Relaxed structures: Ni3Au3InSn5

One point defect at a time was put into Ni3Au3InSn5: Au-on-Ni antisite (site 2 of 3); Au vacancy (site 1 of 3). The perfect cell has 36 atoms. Its lattice was held, and the atoms relaxed.

Ni3Au3InSn5 (P3m1), relaxed in r2SCAN:
{"group": "P3m1", "cell": {"a": 4.142, "c": 15.796}, "sites": [["Au", "1a", 0, 0, 0.1675], ["Au", "1a", 0, 0, 0.4999], ["Au", "1a", 0, 0, 0.8336], ["In", "1c", "2/3", "1/3", 0.2607], ["Ni", "1a", 0, 0, 0.0005], ["Ni", "1a", 0, 0, 0.3346], ["Ni", "1a", 0, 0, 0.6664], ["Sn", "1b", "1/3", "2/3", 0.0714], ["Sn", "1b", "1/3", "2/3", 0.4017], ["Sn", "1b", "1/3", "2/3", 0.7364], ["Sn", "1c", "2/3", "1/3", 0.5956], ["Sn", "1c", "2/3", "1/3", 0.9317]]}

Ni3Au3InSn5 (P3m1), relaxed in PBEsol:
{"group": "P3m1", "cell": {"a": 4.12, "c": 15.702}, "sites": [["Au", "1a", 0, 0, 0.1675], ["Au", "1a", 0, 0, 0.4998], ["Au", "1a", 0, 0, 0.8337], ["In", "1c", "2/3", "1/3", 0.2605], ["Ni", "1a", 0, 0, 0.0006], ["Ni", "1a", 0, 0, 0.3344], ["Ni", "1a", 0, 0, 0.6664], ["Sn", "1b", "1/3", "2/3", 0.0722], ["Sn", "1b", "1/3", "2/3", 0.402], ["Sn", "1b", "1/3", "2/3", 0.7371], ["Sn", "1c", "2/3", "1/3", 0.5949], ["Sn", "1c", "2/3", "1/3", 0.9309]]}

A neutral Au-on-Ni antisite (site 2 of 3) in Ni3Au3InSn5 (P3m1), 36-atom cell, relaxed in r2SCAN:
{"group": "P31m", "cell": {"a": 7.174, "c": 15.796}, "sites": [["Au", "1a", 0, 0, 0.1603], ["Au", "1a", 0, 0, 0.3334], ["Au", "1a", 0, 0, 0.506], ["Au", "1a", 0, 0, 0.8324], ["Au", "2b", "1/3", "2/3", 0.1622], ["Au", "2b", "1/3", "2/3", 0.5044], ["Au", "2b", "1/3", "2/3", 0.8323], ["In", "3c", 0, 0.3334, 0.7401], ["Ni", "1a", 0, 0, 0.6679], ["Ni", "1a", 0, 0, 0.9969], ["Ni", "2b", "1/3", "2/3", 0.3341], ["Ni", "2b", "1/3", "2/3", 0.6678], ["Ni", "2b", "1/3", "2/3", 0.9969], ["Sn", "3c", 0, 0.3339, 0.0655], ["Sn", "3c", 0, 0.3503, 0.41], ["Sn", "3c", 0, 0.6486, 0.2584], ["Sn", "3c", 0, 0.6662, 0.6014], ["Sn", "3c", 0, 0.6665, 0.9272]]}

A neutral Au-on-Ni antisite (site 2 of 3) in Ni3Au3InSn5 (P3m1), 36-atom cell, relaxed in PBEsol:
{"group": "P31m", "cell": {"a": 7.135, "c": 15.702}, "sites": [["Au", "1a", 0, 0, 0.1606], ["Au", "1a", 0, 0, 0.3334], ["Au", "1a", 0, 0, 0.5058], ["Au", "1a", 0, 0, 0.8324], ["Au", "2b", "1/3", "2/3", 0.1623], ["Au", "2b", "1/3", "2/3", 0.5043], ["Au", "2b", "1/3", "2/3", 0.8323], ["In", "3c", 0, 0.3334, 0.7403], ["Ni", "1a", 0, 0, 0.668], ["Ni", "1a", 0, 0, 0.9969], ["Ni", "2b", "1/3", "2/3", 0.334], ["Ni", "2b", "1/3", "2/3", 0.6679], ["Ni", "2b", "1/3", "2/3", 0.997], ["Sn", "3c", 0, 0.3337, 0.0661], ["Sn", "3c", 0, 0.3497, 0.4105], ["Sn", "3c", 0, 0.6492, 0.2579], ["Sn", "3c", 0, 0.6664, 0.6011], ["Sn", "3c", 0, 0.6664, 0.9265]]}

A neutral Au vacancy (site 1 of 3) in Ni3Au3InSn5 (P3m1), 36-atom cell, relaxed in r2SCAN:
{"group": "P31m", "cell": {"a": 7.174, "c": 15.796}, "sites": [["Au", "1a", 0, 0, 0.4999], ["Au", "1a", 0, 0, 0.8325], ["Au", "2b", "1/3", "2/3", 0.1665], ["Au", "2b", "1/3", "2/3", 0.4994], ["Au", "2b", "1/3", "2/3", 0.8334], ["In", "3c", 0, 0.3331, 0.7394], ["Ni", "1a", 0, 0, 0.0003], ["Ni", "1a", 0, 0, 0.3327], ["Ni", "1a", 0, 0, 0.6653], ["Ni", "2b", "1/3", "2/3", 0.0003], ["Ni", "2b", "1/3", "2/3", 0.3329], ["Ni", "2b", "1/3", "2/3", 0.6654], ["Sn", "3c", 0, 0.3218, 0.0727], ["Sn", "3c", 0, 0.3348, 0.4015], ["Sn", "3c", 0, 0.6652, 0.9314], ["Sn", "3c", 0, 0.667, 0.598], ["Sn", "3c", 0, 0.6785, 0.2593]]}

A neutral Au vacancy (site 1 of 3) in Ni3Au3InSn5 (P3m1), 36-atom cell, relaxed in PBEsol:
{"group": "P31m", "cell": {"a": 7.135, "c": 15.702}, "sites": [["Au", "1a", 0, 0, 0.5], ["Au", "1a", 0, 0, 0.8326], ["Au", "2b", "1/3", "2/3", 0.1664], ["Au", "2b", "1/3", "2/3", 0.4993], ["Au", "2b", "1/3", "2/3", 0.8335], ["In", "3c", 0, 0.3332, 0.7397], ["Ni", "1a", 0, 0, 0], ["Ni", "1a", 0, 0, 0.333], ["Ni", "1a", 0, 0, 0.6654], ["Ni", "2b", "1/3", "2/3", 0.0006], ["Ni", "2b", "1/3", "2/3", 0.3325], ["Ni", "2b", "1/3", "2/3", 0.6655], ["Sn", "3c", 0, 0.3196, 0.0743], ["Sn", "3c", 0, 0.3351, 0.4021], ["Sn", "3c", 0, 0.665, 0.9307], ["Sn", "3c", 0, 0.6669, 0.5977], ["Sn", "3c", 0, 0.6807, 0.2578]]}
